Trigonal Ga2Al5As5Sb2 from first principles

The starting structure is that of AlAs (F-43m), with 2/7 of the As replaced by Sb and 2/7 of the Al replaced by Ga in one ordered arrangement.

PBEsol: plane-wave DFT (our DFT code), gave the structure
HSE06: hybrid DFT (our DFT code), at the PBEsol geometry
PET-OMAD-S: machine-learned potential, relaxed for itself
PBE: plane-wave DFT (Quantum ESPRESSO), at the PBEsol geometry

Computing times, on virtual CPUs of a shared Intel Xeon (Granite Rapids) server
Method | k-points | One run
PBEsol (our DFT code) | 9×9×1 | 4 min on 1 CPU
PBE (Quantum ESPRESSO) | 9×9×1 | not given
r2SCAN+SOC (our DFT code) | 9×9×1 | 1.9 min on 16 CPUs
HSE06 (our DFT code) | 5×5×1 | 8.7 min on 2 CPUs
PET-OMAD-S | n/a | under 1 s on 1 CPU
One run is the wall time to compute the 14-atom cell from scratch, at fixed geometry with those k-points, plus any analysis of its bands, orbitals and charges, which differs between methods.

The HSE06 k-mesh misses a band edge, which was reached by a step of 0.18 eV along the PBEsol bands.

The crystal is trigonal (R3m). Its primitive cell in extended XYZ format, in Å:
14
Lattice="-2.051 3.5524 0 -2.051 -3.5524 0 2.051 1.1841 23.4435" pbc="T T T"
Al 0 2.368 16.462
Al -2.051 1.184 13.223
Al 0 0 9.985
Al -2.051 -1.184 6.748
Al -2.051 1.184 3.506
Ga 0 0 0.288
Ga 0 0 20.12
As -2.051 1.184 15.687
As 0 0 12.448
As -2.051 -1.184 9.21
As -2.051 1.184 5.97
As 0 0 2.738
Sb 0 0 22.739
Sb 0 2.368 19.121

Property | Method and value
Band gap (eV) | PBEsol gives 0.27, HSE06 gives 0.88, PBE gives 0.36
Formation energy (eV/atom) | PBEsol gives −0.317, PET-OMAD-S gives −0.317
Volume per atom (Å³) | PBEsol gives 24.40, PET-OMAD-S gives 24.39
Bulk modulus (GPa) | PET-OMAD-S gives 60
Highest TO phonon at Γ (cm⁻¹) | PBEsol gives 369, PET-OMAD-S gives 366

At 0 K, PBEsol finds no imaginary vibration at the zone centre.